Relaxed structures: LaNiSb

In LaNiSb, one Sb atom in 8 was replaced by Si, Pb or Bi. All runs used one cell of 24 atoms, in which the atoms and the lattice relaxed.

LaNiSb (P63/mmc), relaxed in r2SCAN+SOC:
{"group": "P6_3/mmc", "cell": {"a": 4.4, "c": 8.517}, "sites": [["La", "2a", 0, 0, 0], ["Ni", "2c", "1/3", "2/3", 0.25], ["Sb", "2d", "1/3", "2/3", 0.75]]}

LaNiSb (P63/mmc), relaxed in HSE06:
{"group": "P6_3/mmc", "cell": {"a": 4.422, "c": 8.342}, "sites": [["La", "2a", 0, 0, 0], ["Ni", "2d", "1/3", "2/3", 0.75], ["Sb", "2c", "1/3", "2/3", 0.25]]}

Si substituting for Sb in LaNiSb (P63/mmc), 1 in 8, relaxed in r2SCAN:
{"group": "P-6m2", "cell": {"a": 8.746, "c": 8.498}, "sites": [["La", "2h", "1/3", "2/3", 0.2543], ["La", "6n", 0.3417, 0.1708, 0.2421], ["Ni", "1a", 0, 0, 0], ["Ni", "1f", "2/3", "1/3", 0.5], ["Ni", "3j", 0.5122, 0.0245, 0], ["Ni", "3k", 0.1674, 0.3347, 0.5], ["Sb", "1b", 0, 0, 0.5], ["Sb", "3j", 0.1689, 0.3378, 0], ["Sb", "3k", 0.5004, 0.0009, 0.5], ["Si", "1e", "2/3", "1/3", 0]]}

Si substituting for Sb in LaNiSb (P63/mmc), 1 in 8, relaxed in PBEsol:
{"group": "P-6m2", "cell": {"a": 8.677, "c": 8.315}, "sites": [["La", "2i", "2/3", "1/3", 0.2536], ["La", "6n", 0.1706, 0.3411, 0.2428], ["Ni", "1a", 0, 0, 0], ["Ni", "1d", "1/3", "2/3", 0.5], ["Ni", "3j", 0.0232, 0.5116, 0], ["Ni", "3k", 0.3343, 0.1672, 0.5], ["Sb", "1b", 0, 0, 0.5], ["Sb", "3j", 0.3378, 0.1689, 0], ["Sb", "3k", 0.0006, 0.5003, 0.5], ["Si", "1c", "1/3", "2/3", 0]]}

Si substituting for Sb in LaNiSb (P63/mmc), 1 in 8, relaxed in r2SCAN+SOC:
{"group": "P-6m2", "cell": {"a": 8.739, "c": 8.509}, "sites": [["La", "2h", "1/3", "2/3", 0.246], ["La", "6n", 0.3249, 0.1624, 0.2579], ["Ni", "1a", 0, 0, 0], ["Ni", "1f", "2/3", "1/3", 0.5], ["Ni", "3j", 0.0013, 0.5007, 0], ["Ni", "3k", 0.1546, 0.3092, 0.5], ["Sb", "1e", "2/3", "1/3", 0], ["Sb", "3j", 0.1663, 0.3325, 0], ["Sb", "3k", 0.0044, 0.5022, 0.5], ["Si", "1b", 0, 0, 0.5]]}

Si substituting for Sb in LaNiSb (P63/mmc), 1 in 8, relaxed in HSE06:
{"group": "P-6m2", "cell": {"a": 8.776, "c": 8.353}, "sites": [["La", "2h", "1/3", "2/3", 0.2534], ["La", "6n", 0.3424, 0.1712, 0.2422], ["Ni", "1a", 0, 0, 0], ["Ni", "1f", "2/3", "1/3", 0.5], ["Ni", "3j", 0.5108, 0.0215, 0], ["Ni", "3k", 0.1673, 0.3346, 0.5], ["Sb", "1b", 0, 0, 0.5], ["Sb", "3j", 0.1684, 0.3369, 0], ["Sb", "3k", 0.5002, 0.0004, 0.5], ["Si", "1e", "2/3", "1/3", 0]]}

Pb substituting for Sb in LaNiSb (P63/mmc), 1 in 8, relaxed in r2SCAN:
{"group": "P-6m2", "cell": {"a": 8.845, "c": 8.488}, "sites": [["La", "2h", "1/3", "2/3", 0.2476], ["La", "6n", 0.3335, 0.1668, 0.2506], ["Ni", "1a", 0, 0, 0], ["Ni", "1f", "2/3", "1/3", 0.5], ["Ni", "3j", 0.0082, 0.5041, 0], ["Ni", "3k", 0.1665, 0.3331, 0.5], ["Pb", "1e", "2/3", "1/3", 0], ["Sb", "1b", 0, 0, 0.5], ["Sb", "3j", 0.166, 0.3319, 0], ["Sb", "3k", 0.0009, 0.5005, 0.5]]}

Pb substituting for Sb in LaNiSb (P63/mmc), 1 in 8, relaxed in PBEsol:
{"group": "P-6m2", "cell": {"a": 8.779, "c": 8.291}, "sites": [["La", "2h", "1/3", "2/3", 0.248], ["La", "6n", 0.3339, 0.1669, 0.2506], ["Ni", "1b", 0, 0, 0.5], ["Ni", "1e", "2/3", "1/3", 0], ["Ni", "3j", 0.1706, 0.3412, 0], ["Ni", "3k", 0.5001, 0.0002, 0.5], ["Pb", "1a", 0, 0, 0], ["Sb", "1f", "2/3", "1/3", 0.5], ["Sb", "3j", 0.5007, 0.0013, 0], ["Sb", "3k", 0.167, 0.334, 0.5]]}

Pb substituting for Sb in LaNiSb (P63/mmc), 1 in 8, relaxed in r2SCAN+SOC:
{"group": "P-6m2", "cell": {"a": 8.837, "c": 8.495}, "sites": [["La", "2h", "1/3", "2/3", 0.2521], ["La", "6n", 0.333, 0.1665, 0.249], ["Ni", "1a", 0, 0, 0], ["Ni", "1f", "2/3", "1/3", 0.5], ["Ni", "3j", 0.5001, 0.0003, 0], ["Ni", "3k", 0.1708, 0.3417, 0.5], ["Pb", "1b", 0, 0, 0.5], ["Sb", "1e", "2/3", "1/3", 0], ["Sb", "3j", 0.1671, 0.3342, 0], ["Sb", "3k", 0.5008, 0.0016, 0.5]]}

Pb substituting for Sb in LaNiSb (P63/mmc), 1 in 8, relaxed in HSE06:
{"group": "P-6m2", "cell": {"a": 8.869, "c": 8.356}, "sites": [["La", "2h", "1/3", "2/3", 0.2475], ["La", "6n", 0.3329, 0.1664, 0.2509], ["Ni", "1b", 0, 0, 0.5], ["Ni", "1e", "2/3", "1/3", 0], ["Ni", "3j", 0.1713, 0.3426, 0], ["Ni", "3k", 0.5001, 0.0003, 0.5], ["Pb", "1a", 0, 0, 0], ["Sb", "1f", "2/3", "1/3", 0.5], ["Sb", "3j", 0.5008, 0.0017, 0], ["Sb", "3k", 0.1672, 0.3343, 0.5]]}

Bi substituting for Sb in LaNiSb (P63/mmc), 1 in 8, relaxed in r2SCAN:
{"group": "P-6m2", "cell": {"a": 8.826, "c": 8.531}, "sites": [["Bi", "1b", 0, 0, 0.5], ["La", "2h", "1/3", "2/3", 0.2522], ["La", "6n", 0.3354, 0.1677, 0.2479], ["Ni", "1a", 0, 0, 0], ["Ni", "1f", "2/3", "1/3", 0.5], ["Ni", "3j", 0.5003, 0.0005, 0], ["Ni", "3k", 0.1712, 0.3423, 0.5], ["Sb", "1e", "2/3", "1/3", 0], ["Sb", "3j", 0.1669, 0.3338, 0], ["Sb", "3k", 0.501, 0.0019, 0.5]]}

Bi substituting for Sb in LaNiSb (P63/mmc), 1 in 8, relaxed in PBEsol:
{"group": "P-6m2", "cell": {"a": 8.761, "c": 8.336}, "sites": [["Bi", "1a", 0, 0, 0], ["La", "2h", "1/3", "2/3", 0.248], ["La", "6n", 0.3355, 0.1678, 0.2521], ["Ni", "1b", 0, 0, 0.5], ["Ni", "1e", "2/3", "1/3", 0], ["Ni", "3j", 0.171, 0.342, 0], ["Ni", "3k", 0.5002, 0.0004, 0.5], ["Sb", "1f", "2/3", "1/3", 0.5], ["Sb", "3j", 0.501, 0.002, 0], ["Sb", "3k", 0.1669, 0.3337, 0.5]]}

Bi substituting for Sb in LaNiSb (P63/mmc), 1 in 8, relaxed in r2SCAN+SOC:
{"group": "P-6m2", "cell": {"a": 8.83, "c": 8.511}, "sites": [["Bi", "1a", 0, 0, 0], ["La", "2h", "1/3", "2/3", 0.2475], ["La", "6n", 0.3354, 0.1677, 0.2522], ["Ni", "1b", 0, 0, 0.5], ["Ni", "1e", "2/3", "1/3", 0], ["Ni", "3j", 0.1713, 0.3426, 0], ["Ni", "3k", 0.5003, 0.0006, 0.5], ["Sb", "1f", "2/3", "1/3", 0.5], ["Sb", "3j", 0.501, 0.0021, 0], ["Sb", "3k", 0.1669, 0.3339, 0.5]]}

Bi substituting for Sb in LaNiSb (P63/mmc), 1 in 8, relaxed in HSE06:
{"group": "P-6m2", "cell": {"a": 8.872, "c": 8.342}, "sites": [["Bi", "1a", 0, 0, 0], ["La", "2h", "1/3", "2/3", 0.247], ["La", "6n", 0.3354, 0.1677, 0.252], ["Ni", "1b", 0, 0, 0.5], ["Ni", "1e", "2/3", "1/3", 0], ["Ni", "3j", 0.1712, 0.3423, 0], ["Ni", "3k", 0.5003, 0.0007, 0.5], ["Sb", "1f", "2/3", "1/3", 0.5], ["Sb", "3j", 0.501, 0.002, 0], ["Sb", "3k", 0.167, 0.3339, 0.5]]}
